Ag2Si (Immm)

This crystal was modelled from Cu2Si (Immm) by replacing Cu by Ag.

The geometry is from r2SCAN (VASP, 500 eV cutoff) under symmetry constraints. Values from PBEsol (VASP), the machine-learned potential PET-OMAD-S and LDA (GPAW) follow a separate relaxation.

Computing times, on virtual CPUs of a shared Intel Xeon server
Method | k-points | One run
r2SCAN (VASP) | 13×13×13 | not given
PBEsol (VASP) | 13×13×13 | not given
LDA (GPAW) | 13×13×13 | 2 min on 4 CPUs
PET-OMAD-S | n/a | under 1 s on 1 CPU
One run is the wall time to compute the 3-atom cell from scratch, at fixed geometry with those k-points, plus any analysis of its bands, orbitals and charges, which differs between methods.

A machine-learned potential finds that this structure, once disturbed, distorts and gains at least 53 meV per atom. The Fermi velocity is from interpolated bands, which at times puts it 10 to 20% too low. The density of states is a broadened average over interpolated bands, and can be 20% or more from the value at the Fermi level itself.

The crystal is orthorhombic (Immm). Its primitive cell in extended XYZ format, in Å:
3
Lattice="-2.9611 0 0 0 4.0454 0 1.4805 -2.0227 -4.1536" pbc="T T T"
Si 0 0 0
Ag -1.481 2.023 -1.385
Ag 0 0 -2.769

Property | r2SCAN | PBEsol | PET-OMAD-S | LDA
Formation energy (eV/atom) | 0.303 | 0.169 | 0.168 | 0.179
Volume per atom (Å³) | 16.58 | 16.01 | 15.95 | 15.59
Bulk modulus (GPa) | n/a | 116 | 111 | n/a
Density of states at E_F (states/eV per atom) | 0.26 | 0.28 | n/a | 0.28
Shear modulus (GPa) | n/a | 22 | 16 | n/a
Debye temperature from elasticity (K) | n/a | 215 | 182 | n/a
Highest phonon at Γ (cm⁻¹) | 157 | 172 | 180 | 179
Mean Fermi velocity (10⁵ m/s) | 9.6 | 9.2 | n/a | 9.2

It has no band gap in r2SCAN.

At 0 K, r2SCAN finds no imaginary vibration at the zone centre, though PET-OMAD-S finds it unstable, with imaginary vibration in a supercell of 48 atoms (down to 73i cm⁻¹). In r2SCAN it is unstable against its elements.